Relaxed structures: In2Al2P3As

In In2Al2P3As, every In atom was replaced by Ga or Sb. Each began in the structure of In2Al2P3As, and the atoms and the lattice relaxed within its symmetry.

In2Al2P3As (P3m1), relaxed in PBEsol (VASP):
{"group": "P3m1", "cell": {"a": 4.039, "c": 13.294}, "sites": [["Al", "1a", 0, 0, 0.7513], ["Al", "1c", "2/3", "1/3", 0.9982], ["As", "1a", 0, 0, 0.937], ["In", "1a", 0, 0, 0.2459], ["In", "1c", "2/3", "1/3", 0.5063], ["P", "1a", 0, 0, 0.4367], ["P", "1c", "2/3", "1/3", 0.1762], ["P", "1c", "2/3", "1/3", 0.6984]]}

In2Al2P3As (P3m1), relaxed in LDA (CP2K):
{"group": "P3m1", "cell": {"a": 4.008, "c": 13.213}, "sites": [["Al", "1a", 0, 0, 0.7517], ["Al", "1c", "2/3", "1/3", 0.998], ["As", "1a", 0, 0, 0.937], ["In", "1a", 0, 0, 0.2459], ["In", "1c", "2/3", "1/3", 0.5065], ["P", "1a", 0, 0, 0.4366], ["P", "1c", "2/3", "1/3", 0.1757], ["P", "1c", "2/3", "1/3", 0.6986]]}

Ga2Al2P3As (P3m1), relaxed in PBEsol (VASP):
{"group": "P3m1", "cell": {"a": 3.881, "c": 12.798}, "sites": [["Al", "1a", 0, 0, 0.744], ["Al", "1c", "2/3", "1/3", 0.0061], ["As", "1a", 0, 0, 0.9361], ["Ga", "1a", 0, 0, 0.2527], ["Ga", "1c", "2/3", "1/3", 0.4984], ["P", "1a", 0, 0, 0.4376], ["P", "1c", "2/3", "1/3", 0.1916], ["P", "1c", "2/3", "1/3", 0.6835]]}

Sb2Al2P3As (P3m1), unstable to distortion according to a learned potential, relaxed in LDA (CP2K):
{"group": "P3m1", "cell": {"a": 3.858, "c": 15.17}, "sites": [["Al", "1a", 0, 0, 0.7673], ["Al", "1c", "2/3", "1/3", 0.9869], ["As", "1a", 0, 0, 0.932], ["P", "1a", 0, 0, 0.4357], ["P", "1c", "2/3", "1/3", 0.145], ["P", "1c", "2/3", "1/3", 0.7203], ["Sb", "1a", 0, 0, 0.2354], ["Sb", "1c", "2/3", "1/3", 0.5274]]}

Ga2Al2P3As (P3m1), held on the lattice of In2Al2P3As, relaxed in PBEsol (VASP):
{"group": "P3m1", "cell": {"a": 4.039, "c": 13.291}, "sites": [["Al", "1a", 0, 0, 0.744], ["Al", "1c", "2/3", "1/3", 0.0055], ["As", "1a", 0, 0, 0.9371], ["Ga", "1a", 0, 0, 0.2524], ["Ga", "1c", "2/3", "1/3", 0.4985], ["P", "1a", 0, 0, 0.4376], ["P", "1c", "2/3", "1/3", 0.1911], ["P", "1c", "2/3", "1/3", 0.6839]]}

Ga2Al2P3As (P3m1), held on the lattice of In2Al2P3As, relaxed in LDA (CP2K):
{"group": "P3m1", "cell": {"a": 4.008, "c": 13.21}, "sites": [["Al", "1a", 0, 0, 0.7443], ["Al", "1c", "2/3", "1/3", 0.0053], ["As", "1a", 0, 0, 0.9372], ["Ga", "1a", 0, 0, 0.2524], ["Ga", "1c", "2/3", "1/3", 0.4985], ["P", "1a", 0, 0, 0.4375], ["P", "1c", "2/3", "1/3", 0.1908], ["P", "1c", "2/3", "1/3", 0.684]]}
